Trigonal Pt2Pd3Ge2V3 from first principles

Pt2Pd3Ge2V3 was derived from Pt2Ni3Ge2Si3 (P3m1; itself made from Pt2Si3 by substitution) by replacing Ni by Pd, then replacing Si by V.

The geometry is from r2SCAN (VASP, 500 eV cutoff) under symmetry constraints. Single-point runs followed with MS2 (VASP). Values from PBEsol (GPAW) and the machine-learned potential PET-OMat-S follow a separate relaxation.

Computing times, on virtual CPUs of a shared Intel Xeon server
Method | k-points | One run
r2SCAN (VASP) | 9×9×2 | not given
PBEsol (GPAW) | 9×9×2 | 6.1 min on 8 CPUs
MS2 (VASP) | 9×9×2 | not given
PET-OMat-S | n/a | under 1 s on 1 CPU
One run is the wall time to compute the 10-atom cell from scratch, at fixed geometry with those k-points, plus any analysis of its bands, orbitals and charges, which differs between methods.

The cell's proportions changed by 23% as it relaxed. A machine-learned potential finds that this structure, once disturbed, distorts and gains at least 292 meV per atom. r2SCAN tends to overstate a metal's moments. The density of states is a broadened average over interpolated bands, and can be 20% or more from the value at the Fermi level itself. The spins were started parallel, and another order may lie lower.

The crystal is trigonal (P3m1). Its primitive cell in extended XYZ format, in Å:
10
Lattice="4.0503 0 0 -2.0252 3.5077 0 0 0 12.2365" pbc="T T T"
V 2.025 1.169 0.863
V 2.025 1.169 5.311
V 0 0 9.242
Pd 0 2.338 6.88
Pd 0 2.338 11.405
Pd 0 0 2.66
Ge 2.025 1.169 10.569
Ge 0 2.338 1.825
Pt 0 2.338 4.303
Pt 2.025 1.169 8.125

Property | Method and value
Formation energy (eV/atom) | r2SCAN gives −0.106, PBEsol gives 0.007, PET-OMat-S gives −0.041
Spin moment per atom (μB) | r2SCAN gives 0.72, PBEsol gives 0.21, MS2 gives 0.67
Volume per atom (Å³) | r2SCAN gives 17.38, PBEsol gives 16.62, PET-OMat-S gives 17.28
Density of states at E_F (states/eV per atom) | r2SCAN gives 0.81, PBEsol gives 1.07, MS2 gives 0.73

It has no band gap in r2SCAN.

At 0 K, PET-OMat-S finds almost no stiffness against one strain.